Crystal record: WReS2Te2 (P3m1)

WReS2Te2 was built from WMoS2Te2 (P3m1; itself made from MoTe2 by substitution) by replacing Mo by Re.

How was it computed?
Our DFT code relaxed the cell in rVV10, with our DFT code's soft PAW datasets, plane waves to 420 eV, Gaussian smearing of 0.1 eV. A copy was also relaxed with optB86b-vdW (VASP).

Computing times, on virtual CPUs of a shared Intel Xeon (Granite Rapids) server
Method | k-points | One run
rVV10 (our DFT code) | 14×14×3 | 1.9 min on 1 CPU
optB86b-vdW (VASP) | 14×14×3 | not given
r2SCAN+rVV10 (VASP) | 14×14×3 | not given
One run is the wall time to compute the 6-atom cell from scratch, at fixed geometry with those k-points, plus any analysis of its bands, orbitals and charges, which differs between methods.

A machine-learned potential finds that this structure, once disturbed, distorts and gains at least 27 meV per atom. The density of states is a broadened average over interpolated bands, and can be 20% or more from the value at the Fermi level itself. The formation energy's elemental references include the S8 molecule. The geometry comes from the rVV10 functional, which tends to make lattice constants too large, by up to about 3%.

Where are the atoms?
The crystal is trigonal (P3m1). Its primitive cell in POSCAR format:
WReS2Te2
1.0
3.3725 0 0
-1.6862 2.9206 0
0 0 13.53
S Re Te W
2 1 2 1
Direct
0.6667 0.3333 0.1129
0.3333 0.6667 0.8896
0.3333 0.6667 0.2171
0.3333 0.6667 0.6348
0.6667 0.3333 0.367
0.6667 0.3333 0.7786

What does the calculation predict?
Property | Method and value
Formation energy (eV/atom) | rVV10 gives −0.179, optB86b-vdW gives −0.255
Volume per atom (Å³) | rVV10 gives 22.21, optB86b-vdW gives 21.29
Density of states at E_F (states/eV per atom) | rVV10 gives 0.63, optB86b-vdW gives 0.56

It has no band gap in rVV10, and the states at the Fermi level are mainly Re d.